CaMg4Sc (P-6m2)

CaMg4Sc was built from CaMg4Yb (P-6m2; itself made from CaMg2 by substitution) by replacing Yb by Sc.

How was it computed?
We optimised the atoms and lattice with plane-wave PBEsol in VASP, keeping the symmetry. We then ran LAK (VASP) on the result. For comparison we relaxed it with the machine-learned potential PET-OMat-S.

Computing times, on virtual CPUs of a shared server
Method | k-points | One run
PBEsol (VASP) | 6×6×3 | 1.8 min on 2 CPUs
LAK (VASP) | 6×6×3 | 13 min on 1 CPU
PET-OMat-S | n/a | under 1 s on 1 CPU
One run is the wall time to compute the 12-atom cell from scratch, at fixed geometry with those k-points, plus any analysis of its bands, orbitals and charges, which differs between methods.

The density of states is a broadened average over interpolated bands, and can be 20% or more from the value at the Fermi level itself.

Where are the atoms?
The crystal is hexagonal (P-6m2). Its primitive cell in extended XYZ format, in Å:
12
Lattice="6.0032 0 0 -3.0016 5.1989 0 0 0 9.6465" pbc="T T T"
Mg 3.002 3.526 4.823
Mg 1.481 2.611 0
Mg -1.481 2.611 0
Mg 1.449 0.836 4.823
Mg 3.002 1.733 7.228
Mg 3.002 1.733 2.419
Mg 0 5.176 0
Mg 4.554 0.836 4.823
Ca 0 3.466 6.677
Ca 0 3.466 2.97
Sc 0 0 1.705
Sc 0 0 7.941

What does the calculation predict?
Formation energy (eV/atom): PBEsol gives −0.021, PET-OMat-S gives −0.020
Volume per atom (Å³): PBEsol gives 25.09, PET-OMat-S gives 25.67
Bulk modulus (GPa): PET-OMat-S gives 35
Density of states within 0.4 eV of E_F (states/eV per atom): PBEsol gives 0.94, LAK gives 0.75

It has no band gap in PBEsol, and the states at the Fermi level are mainly Sc d.

What is known of its stability?
At 0 K, PET-OMat-S finds no imaginary vibration in a supercell of 48 atoms.